Relaxed structures: HfW2

One point defect at a time was put into HfW2: Hf vacancy; W vacancy. The perfect cell has 24 atoms. Its lattice was held, and the atoms relaxed.

A neutral Hf vacancy in HfW2 (Fd-3m), 24-atom cell, relaxed in PBEsol:
{"group": "P-43m", "cell": {"a": 7.542}, "sites": [["Hf", "3c", 0, 0.5, 0.5], ["Hf", "4e", 0.2496, 0.2496, 0.7504], ["W", "4e", 0.3747, 0.3747, 0.3747], ["W", "12i", 0.1251, 0.1251, 0.3746]]}
